Relaxed structures: Mg2Cd3SSe4

One point defect at a time was put into Mg2Cd3SSe4: Se vacancy (next to 3 Cd and 1 Mg); Cd vacancy (next to 1 S and 3 Se). The perfect cell has 30 atoms. Its lattice was held, and the atoms relaxed.

A neutral Se vacancy (next to 3 Cd and 1 Mg) in Mg2Cd3SSe4 (Imm2), 30-atom cell, relaxed in r2SCAN:
29
Lattice="-4.2507 0 -6.0067 8.5013 0 -6.0067 -2.1253 -10.6062 -3.0033" pbc="T T T"
Cd 0.025 -10.245 -12.329
S -2.014 -10.538 -10.627
S 2.065 -10.492 -10.587
Se 2.095 -2.1 -10.486
Se 2.214 -6.436 -10.426
Cd -2.106 -8.569 -8.999
Mg 2.135 -4.255 -8.999
Mg -2.142 -4.242 -9.018
Cd 6.351 -0.028 -8.972
Cd 5.831 -8.685 -8.766
Cd 2.659 -8.697 -8.748
Se -4.407 -8.51 -7.572
Se -4.271 -4.342 -7.579
Se 4.289 -4.277 -7.553
Se 0.158 -8.472 -7.531
Se -0.01 -4.308 -7.55
Cd -4.278 -2.135 -6.078
Cd 0.049 -2.03 -6.131
Cd 4.217 -1.974 -6.113
Mg -4.256 -6.426 -6.038
Mg -0.053 -6.412 -5.995
Cd -0.022 -10.535 -5.868
Mg 4.325 -6.023 -5.708
Se -2.193 -6.518 -4.486
Se 2.113 -6.348 -4.543
Se -2.103 -2.187 -4.538
Se 2.124 -2.104 -4.462
Mg -2.11 -4.339 -3.095
S -0.061 0 -1.47

A neutral Se vacancy (next to 3 Cd and 1 Mg) in Mg2Cd3SSe4 (Imm2), 30-atom cell, relaxed in PBEsol (doubtful: it relaxed to a cell whose proportions differ from the given one's by over 8%):
29
Lattice="-4.229 0 -5.9686 8.4591 0 -5.9694 -2.1145 -10.5383 -2.9843" pbc="T T T"
Cd 0.029 -10.168 -12.251
S -2.003 -10.465 -10.574
S 2.059 -10.424 -10.524
Se 2.088 -2.061 -10.43
Se 2.21 -6.421 -10.339
Mg -2.125 -4.206 -8.968
Cd -2.1 -8.523 -8.946
Mg 2.121 -4.22 -8.946
Cd 6.323 -0.023 -8.907
Cd 2.639 -8.651 -8.697
Cd 5.796 -8.644 -8.695
Se -4.388 -8.471 -7.535
Se 0.157 -8.43 -7.499
Se -4.247 -4.299 -7.519
Se -0.01 -4.267 -7.486
Se 4.269 -4.237 -7.495
Cd 0.052 -1.999 -6.097
Cd 4.197 -1.958 -6.073
Mg -4.23 -6.394 -5.997
Mg -0.061 -6.382 -5.951
Cd -4.253 -2.106 -6.039
Cd -0.025 -10.459 -5.827
Mg 4.309 -6.055 -5.708
Se 2.102 -6.324 -4.507
Se -2.088 -2.149 -4.521
S -2.175 -10.529 -4.446
Se -2.187 -6.502 -4.427
Se 2.112 -2.066 -4.445
Mg -2.099 -4.3 -3.079

A neutral Cd vacancy (next to 1 S and 3 Se) in Mg2Cd3SSe4 (Imm2), 30-atom cell, spin-polarized, relaxed in r2SCAN:
29
Lattice="-4.2507 0 -6.0067 8.5013 0 -6.0067 -2.1253 -10.6062 -3.0033" pbc="T T T"
Cd 4.264 -10.574 -11.956
Se 2.142 -6.356 -10.576
S -2.159 -10.492 -10.448
Se 2.114 -2.142 -10.45
Cd 2.076 -8.532 -9.034
Mg -2.13 -4.276 -8.979
Mg 2.125 -4.286 -9.025
Cd 2.046 -0.005 -8.849
Se 4.25 -4.291 -7.56
Se -4.155 -8.452 -7.516
Se -0.083 -8.485 -7.507
Se 4.258 -8.496 -7.483
Se -4.256 -4.268 -7.539
Se 0.012 -4.275 -7.544
S 4.25 -0.005 -7.513
Cd -0.011 -2.004 -6.105
Mg -4.222 -6.353 -6.028
Mg -0.02 -6.372 -6.02
Mg 4.263 -6.37 -6.018
Cd -4.251 -2.08 -6.011
Cd 4.251 -2.096 -6.04
Cd 0.035 -10.6 -5.898
Se 2.125 -6.288 -4.581
Se -2.124 -6.338 -4.542
Se 2.109 -2.165 -4.474
Se -2.109 -2.149 -4.461
Cd -2.06 -8.535 -3.032
Mg -2.115 -4.272 -3.009
S 0.001 -0.012 -1.49

A neutral Cd vacancy (next to 1 S and 3 Se) in Mg2Cd3SSe4 (Imm2), 30-atom cell, spin-polarized, relaxed in PBEsol (doubtful):
29
Lattice="-4.229 0 -5.9686 8.4591 0 -5.9694 -2.1145 -10.5383 -2.9843" pbc="T T T"
Cd 4.237 -10.453 -11.898
Cd -0.071 -10.516 -11.772
Se 2.136 -6.334 -10.499
S 2.117 -10.513 -10.449
S -2.147 -10.412 -10.375
Se 2.11 -2.093 -10.397
Mg -2.113 -4.307 -9.004
Mg 2.119 -4.25 -8.965
Cd 2.041 -8.47 -8.923
Se -4.055 -8.423 -7.556
Se -0.172 -8.426 -7.536
Se -4.222 -4.226 -7.498
Se 0.002 -4.25 -7.483
Se 4.228 -4.247 -7.479
Se 4.234 -8.432 -7.433
Cd -0.012 -1.993 -6.079
Mg -4.199 -6.359 -6.029
Mg 0.05 -6.378 -5.954
Cd 4.223 -2.052 -6.002
Cd -4.221 -2.048 -6.001
Cd 0.047 -10.459 -5.888
Mg 4.178 -6.324 -5.91
S -2.112 -10.524 -4.481
Se -2.111 -6.323 -4.515
Se 2.11 -6.47 -4.407
Se -2.103 -2.105 -4.441
Se 2.093 -2.104 -4.447
Cd -2.031 -8.479 -2.973
Mg -2.11 -4.248 -2.992
